Magnetic moments of PrFe4B4 (P42/n)

The starting structure is Materials Project mp-1188734.

Method
VASP relaxed the atoms and the lattice in PBE, with PBE PAW potentials (B, Fe_pv, Pr_3), a 520 eV cutoff, Gaussian smearing of 0.1 eV and 4×4×7 k-points along the computed cell's own vectors. The spins are collinear and spin–orbit coupling is left out, so no moment has an orbital part. An atom's moment is the part within a sphere round it, so the atoms' moments needn't add up to the cell's. In a test, a search of spin orders like the one below ended with antiparallel spins for three in four known antiferromagnets, and with parallel ones for seven in eight ferromagnets.

Computing times, on virtual CPUs of a shared Intel Xeon server
Method | k-points | Work | Runs | Total CPU time
PBE (VASP) | 4×4×7 | 1 cell of 18 atoms, relaxed | 4 | 68 min
A total includes any relaxation, mostly from another method's geometry, and further runs for band edges, spin states, other properties or references, whose cells and meshes can differ.

The 4f electrons of Pr are frozen in the core, as in Pr³⁺, so no computed moment includes theirs. By Hund's rules the free ion has 3.2 μB, from spin and orbit together, and a crystal's field can lower that. The PBE formation energy is against the pure elements, each relaxed by the same method, and has no fitted corrections. In a test on known compounds, such values lay typically 0.05 eV per atom from measured enthalpies, and over 0.18 in one case of ten. It doesn't show whether the crystal is stable against other compounds.

Results
Property | Method and value
Net spin moment of the 18-atom cell, without the 4f electrons of Pr | PBE gives 1.13 μB
Formation energy | PBE gives −0.421 eV/atom
Volume | PBE gives 10.58 Å³ per atom

In PBE the state given has parallel spins, and no gap or one of under 0.1 eV. Its spins started with sizes of 3 μB on Fe. The crystal was first relaxed from a start with parallel spins, and two other patterns of signs were then tried at that geometry. The first state is the one given. The nearest other had no atom with a moment of 0.1 μB or more, with a net moment of 0.00 μB for this cell, and lay within 1 meV per atom of Fe of it, above or below. So small a difference leaves the true order open. The relaxation kept the symmetry of the atoms and their starting spins. Any distortions of under 0.02 Å were then averaged out.

Structure
The crystal is tetragonal, P42/n (No. 86, origin choice 1), with a = 7.078 Å, c = 3.802 Å. These and the sites are of the conventional cell, and the computed one has 18 atoms.

Element | Site | Position | Spin moment in PBE, without the 4f electrons of Pr (μB)
B | 8g | 0.3344, 0.2014, 0.1053 | −0.01
Fe | 8g | 0.6114, 0.1318, 0.1064 | 0.16
Pr | 2a | 0, 0, 0 | −0.02